Computed properties of BaPbAu2As2 (P-3m1)

BaPbAu2As2 was derived from BaCaAu2As2 (P-3m1) by replacing Ca by Pb.

r2SCAN: meta-GGA DFT (VASP), gave the structure
PBEsol: plane-wave DFT (GPAW), relaxed for itself
PET-OMat-S: machine-learned potential, relaxed for itself

Computing times, on virtual CPUs of a shared Intel Xeon server
Method | k-points | One run
r2SCAN (VASP) | 10×10×5 | not given
r2SCAN (GPAW) | 10×10×5 | 1.9 min on 6 CPUs
PBEsol (GPAW) | 10×10×5 | 2.1 min on 2 CPUs
SCAN (GPAW) | 10×10×5 | 2.6 min on 8 CPUs
HSE12s (VASP) | 6×6×3 | not given
HSE06 (VASP) | 10×10×6 | not given
PET-OMat-S | n/a | under 1 s on 1 CPU
One run is the wall time to compute the 6-atom cell from scratch, at fixed geometry with those k-points, plus any analysis of its bands, orbitals and charges, which differs between methods. HSE06 (VASP) takes its exact exchange from every second k-point along each axis.

The density of states is a broadened average over interpolated bands, and can be 20% or more from the value at the Fermi level itself.

The crystal is trigonal, P-3m1 (No. 164), with a = 4.489 Å, c = 8.766 Å. Its sites are Pb 1b (0, 0, 1/2); As 2d (2/3, 1/3, 0.252); Ba 1a (0, 0, 0); Au 2d (1/3, 2/3, 0.279).

Method | Formation energy (eV/atom) | Volume per atom (Å³) | Bulk modulus (GPa) | Density of states at E_F (states/eV per atom)
r2SCAN | −0.597 | 25.50 | n/a | 0.14
PBEsol | −0.504 | 24.75 | n/a | 0.16
PET-OMat-S | −0.500 | 26.26 | 56 | n/a

It has no band gap in r2SCAN. It has none in HSE06 either.

At 0 K, PET-OMat-S finds no imaginary vibration in a supercell of 48 atoms.